Relaxed structures: In5Ga2As7

In In5Ga2As7, every As atom was replaced by N or Sb. Each began in the structure of In5Ga2As7, and the atoms and the lattice relaxed within its symmetry.

In5Ga2As7 (R3m), relaxed in SG4 (VASP):
{"group": "R3m", "cell": {"a": 4.216, "c": 72.477}, "sites": [["As", "3a", 0, 0, 0.1452], ["As", "3a", 0, 0, 0.2873], ["As", "3a", 0, 0, 0.4295], ["As", "3a", 0, 0, 0.5716], ["As", "3a", 0, 0, 0.7137], ["As", "3a", 0, 0, 0.8556], ["As", "3a", 0, 0, 0.9977], ["Ga", "3a", 0, 0, 0.179], ["Ga", "3a", 0, 0, 0.3211], ["In", "3a", 0, 0, 0.0341], ["In", "3a", 0, 0, 0.4657], ["In", "3a", 0, 0, 0.6078], ["In", "3a", 0, 0, 0.7499], ["In", "3a", 0, 0, 0.892]]}

In5Ga2N7 (R3m), relaxed in r2SCAN (our DFT code):
{"group": "R3m", "cell": {"a": 3.433, "c": 59.207}, "sites": [["Ga", "3a", 0, 0, 0.6796], ["Ga", "3a", 0, 0, 0.8214], ["In", "3a", 0, 0, 0.1083], ["In", "3a", 0, 0, 0.25], ["In", "3a", 0, 0, 0.3919], ["In", "3a", 0, 0, 0.5337], ["In", "3a", 0, 0, 0.9664], ["N", "3a", 0, 0, 0.0032], ["N", "3a", 0, 0, 0.145], ["N", "3a", 0, 0, 0.2864], ["N", "3a", 0, 0, 0.4282], ["N", "3a", 0, 0, 0.57], ["N", "3a", 0, 0, 0.7121], ["N", "3a", 0, 0, 0.8539]]}

In5Ga2N7 (R3m), relaxed in PBEsol (our DFT code):
{"group": "R3m", "cell": {"a": 3.426, "c": 59.115}, "sites": [["Ga", "3a", 0, 0, 0.6795], ["Ga", "3a", 0, 0, 0.8213], ["In", "3a", 0, 0, 0.1083], ["In", "3a", 0, 0, 0.2501], ["In", "3a", 0, 0, 0.3919], ["In", "3a", 0, 0, 0.5337], ["In", "3a", 0, 0, 0.9664], ["N", "3a", 0, 0, 0.0032], ["N", "3a", 0, 0, 0.145], ["N", "3a", 0, 0, 0.2863], ["N", "3a", 0, 0, 0.4282], ["N", "3a", 0, 0, 0.57], ["N", "3a", 0, 0, 0.7121], ["N", "3a", 0, 0, 0.8539]]}

In5Ga2N7 (R3m), relaxed in SG4 (VASP):
{"group": "R3m", "cell": {"a": 3.424, "c": 59.093}, "sites": [["Ga", "3a", 0, 0, 0.1787], ["Ga", "3a", 0, 0, 0.3205], ["In", "3a", 0, 0, 0.0335], ["In", "3a", 0, 0, 0.4663], ["In", "3a", 0, 0, 0.6081], ["In", "3a", 0, 0, 0.7499], ["In", "3a", 0, 0, 0.8917], ["N", "3a", 0, 0, 0.1462], ["N", "3a", 0, 0, 0.288], ["N", "3a", 0, 0, 0.43], ["N", "3a", 0, 0, 0.5718], ["N", "3a", 0, 0, 0.7136], ["N", "3a", 0, 0, 0.855], ["N", "3a", 0, 0, 0.9968]]}

In5Ga2Sb7 (R3m), relaxed in r2SCAN (our DFT code):
{"group": "R3m", "cell": {"a": 4.556, "c": 78.166}, "sites": [["Ga", "3a", 0, 0, 0.179], ["Ga", "3a", 0, 0, 0.3211], ["In", "3a", 0, 0, 0.0343], ["In", "3a", 0, 0, 0.4655], ["In", "3a", 0, 0, 0.6077], ["In", "3a", 0, 0, 0.7499], ["In", "3a", 0, 0, 0.8921], ["Sb", "3a", 0, 0, 0.1449], ["Sb", "3a", 0, 0, 0.2871], ["Sb", "3a", 0, 0, 0.4293], ["Sb", "3a", 0, 0, 0.5715], ["Sb", "3a", 0, 0, 0.7137], ["Sb", "3a", 0, 0, 0.8558], ["Sb", "3a", 0, 0, 0.998]]}

In5Ga2Sb7 (R3m), relaxed in PBEsol (our DFT code):
{"group": "R3m", "cell": {"a": 4.535, "c": 77.651}, "sites": [["Ga", "3a", 0, 0, 0.6787], ["Ga", "3a", 0, 0, 0.8208], ["In", "3a", 0, 0, 0.108], ["In", "3a", 0, 0, 0.2501], ["In", "3a", 0, 0, 0.3923], ["In", "3a", 0, 0, 0.5344], ["In", "3a", 0, 0, 0.9658], ["Sb", "3a", 0, 0, 0.0022], ["Sb", "3a", 0, 0, 0.1443], ["Sb", "3a", 0, 0, 0.2863], ["Sb", "3a", 0, 0, 0.4285], ["Sb", "3a", 0, 0, 0.5707], ["Sb", "3a", 0, 0, 0.7129], ["Sb", "3a", 0, 0, 0.855]]}

In5Ga2Sb7 (R3m), relaxed in SG4 (VASP):
{"group": "R3m", "cell": {"a": 4.529, "c": 77.56}, "sites": [["Ga", "3a", 0, 0, 0.1792], ["Ga", "3a", 0, 0, 0.3213], ["In", "3a", 0, 0, 0.0341], ["In", "3a", 0, 0, 0.4656], ["In", "3a", 0, 0, 0.6077], ["In", "3a", 0, 0, 0.7499], ["In", "3a", 0, 0, 0.892], ["Sb", "3a", 0, 0, 0.145], ["Sb", "3a", 0, 0, 0.2872], ["Sb", "3a", 0, 0, 0.4294], ["Sb", "3a", 0, 0, 0.5715], ["Sb", "3a", 0, 0, 0.7137], ["Sb", "3a", 0, 0, 0.8556], ["Sb", "3a", 0, 0, 0.9978]]}
